Computed properties of PbPd6Bi (Cmmm)

PbPd6Bi was derived from ZrPd6Bi (P4/mmm) by replacing Zr by Pb, then rearranging the Pb and Bi atoms into a pattern of space group Cmmm.

The geometry is from r2SCAN (our DFT code, 500 eV cutoff) under symmetry constraints. Single-point runs followed with the hybrid HSE06 (our DFT code). Values from PBEsol (our DFT code) and the machine-learned potential MACE-MPA-0 follow a separate relaxation.

Computing times, on virtual CPUs of a shared AMD EPYC server
Method | k-points | One run
r2SCAN (our DFT code) | 6×4×6 | 1.8 min on 4 CPUs
r2SCAN (VASP) | 6×4×6 | not given
PBEsol (our DFT code) | 6×4×6 | 2.3 min on 2 CPUs
HSE06 (our DFT code) | 6×4×6 | 1.8 min on 16 CPUs
MACE-MPA-0 | n/a | under 1 s on 1 CPU
One run is the wall time to compute the 24-atom cell from scratch, at fixed geometry with those k-points, plus any analysis of its bands, orbitals and charges, which differs between methods.

HSE06 tends to make a metal's bands too wide and its moments too large, so a GGA is often nearer to measurement. The density of states is a broadened average over interpolated bands, and can be 20% or more from the value at the Fermi level itself. The k-mesh alone can make changes of about 3% in the density of states, so its trend here is hardly resolved.

data_PbPd6Bi
_symmetry_space_group_name_H-M 'Cmmm'
_symmetry_Int_Tables_number 65
_cell_length_a 5.782
_cell_length_b 17.325
_cell_length_c 8.17
_cell_angle_alpha 90
_cell_angle_beta 90
_cell_angle_gamma 90
loop_
_atom_site_label
_atom_site_fract_x
_atom_site_fract_y
_atom_site_fract_z
Pb1 0 0.3339 0
Bi1 0 0 0
Pd1 0 0.167 0
Pd2 0 0.5 0
Pd3 0 0.1665 0.5
Pd4 0 0.5 0.5
Pd5 0.25 0.25 0.2481
Pd6 0.2501 0.0834 0.2502
Bi2 0 0.333 0.5
Pb2 0 0 0.5

Property | r2SCAN | HSE06 | PBEsol | MACE-MPA-0
Formation energy (eV/atom) | −0.278 | n/a | −0.275 | −0.273
Volume per atom (Å³) | 17.05 | n/a | 16.62 | 17.74
Bulk modulus (GPa) | n/a | n/a | n/a | 129
Density of states within 0.4 eV of E_F (states/eV per atom) | 0.43 | 0.35 | 0.44 | n/a

It has no band gap in r2SCAN. It has none in HSE06 either.

At 0 K, MACE-MPA-0 finds no imaginary vibration in a supercell of 48 atoms.